Relaxed structures: CeO2

Shear strain was applied to CeO2 between [001] and [110]. The strain is the decrease of the right angle between them, in hundredths of a radian. Only the atoms relaxed in the strained cells.

CeO2 (Fm-3m), relaxed in PBEsol+D4 (our DFT code):
{"group": "Fm-3m", "cell": {"a": 5.38}, "sites": [["Ce", "4a", 0, 0, 0], ["O", "8c", 0.25, 0.25, 0.25]]}

CeO2 (Fm-3m), relaxed in r2SCAN+D3(BJ) (our DFT code):
{"group": "Fm-3m", "cell": {"a": 5.424}, "sites": [["Ce", "4a", 0, 0, 0], ["O", "8c", 0.25, 0.25, 0.25]]}

CeO2 (Fm-3m), +1.5% shear strain between [001] and [110], relaxed in r2SCAN (our DFT code):
{"group": "C2/m", "cell": {"a": 6.612, "b": 3.845, "c": 3.845, "beta": 124.69}, "sites": [["Ce", "2a", 0, 0, 0], ["O", "4i", 0.25, 0.5, 0.2504]]}

CeO2 (Fm-3m), +1.5% shear strain between [001] and [110], relaxed in PBEsol (VASP):
{"group": "C2/m", "cell": {"a": 6.564, "b": 3.817, "c": 3.817, "beta": 124.69}, "sites": [["Ce", "2a", 0, 0, 0], ["O", "4i", 0.25, 0.5, 0.2506]]}

CeO2 (Fm-3m), +1.5% shear strain between [001] and [110], relaxed in PBEsol+D4 (our DFT code):
{"group": "C2/m", "cell": {"a": 6.542, "b": 3.804, "c": 3.804, "beta": 124.69}, "sites": [["Ce", "2a", 0, 0, 0], ["O", "4i", 0.25, 0.5, 0.2507]]}

CeO2 (Fm-3m), +1.5% shear strain between [001] and [110], relaxed in r2SCAN+D3(BJ) (our DFT code):
{"group": "C2/m", "cell": {"a": 6.596, "b": 3.835, "c": 3.835, "beta": 124.69}, "sites": [["Ce", "2a", 0, 0, 0], ["O", "4i", 0.25, 0.5, 0.2505]]}

CeO2 (Fm-3m), +1.5% shear strain between [001] and [110], relaxed in optB88-vdW (CP2K):
{"group": "C2/m", "cell": {"a": 6.697, "b": 3.894, "c": 3.894, "beta": 124.69}, "sites": [["Ce", "2a", 0, 0, 0], ["O", "4i", 0.25, 0, 0.7497]]}

CeO2 (Fm-3m), +3% shear strain between [001] and [110], relaxed in r2SCAN (our DFT code):
{"group": "C2/m", "cell": {"a": 6.565, "b": 3.845, "c": 3.845, "beta": 124.11}, "sites": [["Ce", "2a", 0, 0, 0], ["O", "4i", 0.2499, 0.5, 0.2508]]}

CeO2 (Fm-3m), +3% shear strain between [001] and [110], relaxed in PBEsol (VASP):
{"group": "C2/m", "cell": {"a": 6.517, "b": 3.817, "c": 3.817, "beta": 124.11}, "sites": [["Ce", "2a", 0, 0, 0], ["O", "4i", 0.2499, 0.5, 0.2512]]}

CeO2 (Fm-3m), +3% shear strain between [001] and [110], relaxed in PBEsol+D4 (our DFT code):
{"group": "C2/m", "cell": {"a": 6.495, "b": 3.804, "c": 3.804, "beta": 124.11}, "sites": [["Ce", "2a", 0, 0, 0], ["O", "4i", 0.2499, 0.5, 0.2513]]}

CeO2 (Fm-3m), +3% shear strain between [001] and [110], relaxed in r2SCAN+D3(BJ) (our DFT code):
{"group": "C2/m", "cell": {"a": 6.549, "b": 3.835, "c": 3.836, "beta": 124.11}, "sites": [["Ce", "2a", 0, 0, 0], ["O", "4i", 0.2499, 0.5, 0.251]]}

CeO2 (Fm-3m), +3% shear strain between [001] and [110], relaxed in optB88-vdW (CP2K):
{"group": "C2/m", "cell": {"a": 6.649, "b": 3.894, "c": 3.894, "beta": 124.11}, "sites": [["Ce", "2a", 0, 0, 0], ["O", "4i", 0.2492, 0, 0.7501]]}

CeO2 (Fm-3m), +4.5% shear strain between [001] and [110], relaxed in r2SCAN (our DFT code):
{"group": "C2/m", "cell": {"a": 6.518, "b": 3.845, "c": 3.846, "beta": 123.54}, "sites": [["Ce", "2a", 0, 0, 0], ["O", "4i", 0.2497, 0.5, 0.2511]]}

CeO2 (Fm-3m), +4.5% shear strain between [001] and [110], relaxed in PBEsol (VASP):
{"group": "C2/m", "cell": {"a": 6.471, "b": 3.817, "c": 3.818, "beta": 123.54}, "sites": [["Ce", "2a", 0, 0, 0], ["O", "4i", 0.2497, 0.5, 0.2517]]}

CeO2 (Fm-3m), +4.5% shear strain between [001] and [110], relaxed in PBEsol+D4 (our DFT code):
{"group": "C2/m", "cell": {"a": 6.449, "b": 3.804, "c": 3.805, "beta": 123.54}, "sites": [["Ce", "2a", 0, 0, 0], ["O", "4i", 0.2497, 0.5, 0.2518]]}

CeO2 (Fm-3m), +4.5% shear strain between [001] and [110], relaxed in r2SCAN+D3(BJ) (our DFT code):
{"group": "C2/m", "cell": {"a": 6.502, "b": 3.835, "c": 3.836, "beta": 123.54}, "sites": [["Ce", "2a", 0, 0, 0], ["O", "4i", 0.2497, 0.5, 0.2514]]}

CeO2 (Fm-3m), +4.5% shear strain between [001] and [110], relaxed in optB88-vdW (CP2K):
{"group": "C2/m", "cell": {"a": 6.601, "b": 3.894, "c": 3.895, "beta": 123.54}, "sites": [["Ce", "2a", 0, 0, 0], ["O", "4i", 0.249, 0, 0.7503]]}
